MgLaMn2Al (I-4m2)

MgLaMn2Al was derived from MgLaCu2Al (I-4m2) by replacing Cu by Mn.

Structure relaxed by PBEsol in a DFT program. Relaxed separately: the hybrid HSE06, the machine-learned potential PET-OMat-S and r2SCAN.

Computing times, on virtual CPUs of a shared AMD EPYC server
Method | k-points | One run
PBEsol | 10×10×10 | 73 s on 1 CPU
r2SCAN | 10×10×10 | 82 s on 1 CPU
HSE06 | 8×8×8 | 68 s on 12 CPUs
HSEsol | 8×8×8 | 2.1 min on 12 CPUs
PET-OMat-S | n/a | under 1 s on 1 CPU
PBEsol+DMFT (w2dynamics) | 10×10×10 | not given
One run is the wall time to compute the 5-atom cell from scratch, at fixed geometry with those k-points, plus any analysis of its bands, orbitals and charges, which differs between methods. DMFT's k-points and times are for primitive cells, which can have fewer atoms, and one run covers its bands and all the iterations of its loop.

The formation energy's elemental references include antiferromagnetic fcc Mn. HSE06 tends to make a metal's bands too wide and its moments too large, so a GGA is often nearer to measurement. The density of states is a broadened average over interpolated bands, and can be 20% or more from the value at the Fermi level itself. Bulk MgLaMn2Al was computed with parallel spins. At its relaxed geometry under PBEsol, the lower of two antiparallel starts ends about 15 meV per magnetic atom higher, and no other order was tried.

Property | PBEsol | HSE06 | PET-OMat-S | r2SCAN
Formation energy (eV/atom) | 0.169 | n/a | 0.086 | n/a
Spin moment per atom (μB) | 0.42 | 1.77 | n/a | 1.43
Volume per atom (Å³) | 18.79 | n/a | 20.92 | n/a
Bulk modulus (GPa) | 77 | n/a | 54 | n/a
Density of states at E_F (states/eV per atom) | 0.74 | 0.47 | n/a | 0.79
Shear modulus (GPa) | 37 | n/a | 27 | n/a

It has no band gap in PBEsol, and the states at the Fermi level are mainly Mn d. It has none in HSE06 or HSEsol either. Dynamical mean-field theory (PBEsol+DMFT in w2dynamics; U = 6 eV and J = 0.76 eV on Mn d; no 4f states) describes the paramagnet at 600 K. Such results depend on U and J. The paramagnet is a metal whose quasiparticles are damped, so its mass enhancement is rough. It has a mass enhancement of 2.9 and unscreened d moments of up to 1.6 μB.

At 0 K, PBEsol finds no imaginary vibration at the zone centre. In PBEsol it is unstable against its elements.

The crystal is tetragonal (I-4m2). Its primitive cell in POSCAR format:
MgLaMn2Al
1.0
-4.2745 0 0
0 4.2745 0
2.1372 -2.1372 -5.1422
Mg Al Mn La
1 1 2 1
Direct
0.25 0.75 0.5
0.75 0.25 0.5
0.5938 0.5938 0.1877
0.4062 0.4062 0.8123
0 0 0